Computed properties of Ag2UF8 (I4/mmm)

Ag2UF8 was derived from Na2UF8 (I4/mmm) by replacing Na by Ag.

Method
Our DFT code relaxed the cell in HSE06, with our DFT code's soft PAW datasets, plane waves to 420 eV, Gaussian smearing of 0.02 eV. That geometry also served for PBEsol+U+SOC (our DFT code; an effective U of 4 eV on U f (orthogonalised atomic orbitals)). A copy was also relaxed with r2SCAN (our DFT code).

Computing times, on virtual CPUs of a shared AMD EPYC server
Method | k-points | One run
HSE06 (our DFT code) | 6×6×6 | 3.8 min on 6 CPUs
HSE06 (VASP) | 3×3×3 | not given
r2SCAN (our DFT code) | 6×6×6 | 72 s on 1 CPU
PBEsol+U+SOC (our DFT code) | 6×6×6 | 2.7 min on 2 CPUs
LAK (VASP) | 6×6×6 | not given
MGGAC (VASP) | 6×6×6 | not given
HSEsol (VASP) | 3×3×3 | not given
HSE06+BSE (VASP) | 6×6×6 | not given
One run is the wall time to compute the 11-atom cell from scratch, at fixed geometry with those k-points, plus any analysis of its bands, orbitals and charges, which differs between methods. Semilocal runs correct the energies, forces and stresses of HSE06 (VASP) for a coarse k-mesh, and a single run's time leaves them out. The time of a method with +BSE in its name includes its semilocal bands and screening, but not the run whose gap it borrows.

A machine-learned potential finds that this structure, once disturbed, distorts and gains at least 20 meV per atom. Spin-orbit coupling is strong in a 5f shell, and a method leaves it out unless its name or settings say otherwise. Spin-orbit coupling splits 5f bands by about 1 eV, so the gaps, masses and densities of states of a method without it are rough.

Structure
{"space_group": "I4/mmm (No. 139)", "abc_angstrom": [5.944, 5.944, 10.799], "angles": [90, 90, 90], "sites": [["F", "16m", 0.2038, 0.2038, 0.1138], ["Ag", "4d", 0, 0.5, 0.25], ["U", "2a", 0, 0, 0]]}

U has 8 F at 2.11 Å; Ag has 8 F at 2.59 Å.

Properties
Band gap (eV): HSE06 gives 2.93, r2SCAN gives 1.12, PBEsol+U+SOC gives 1.23
Formation energy (eV/atom): HSE06 gives −2.596, r2SCAN gives −2.648
Volume per atom (Å³): HSE06 gives 17.34, r2SCAN gives 16.00

In HSE06 the gap is nearly direct; the conduction edge is mainly U f. The machine-learned potential PET-MAD-S 1.6 has no result, as it shrinks the cell's volume by over 3%, and such a cell with this element isn't given.

Stability
At 0 K, PBEsol in our DFT code finds it unstable, with imaginary vibration at the zone centre (down to 54i cm⁻¹).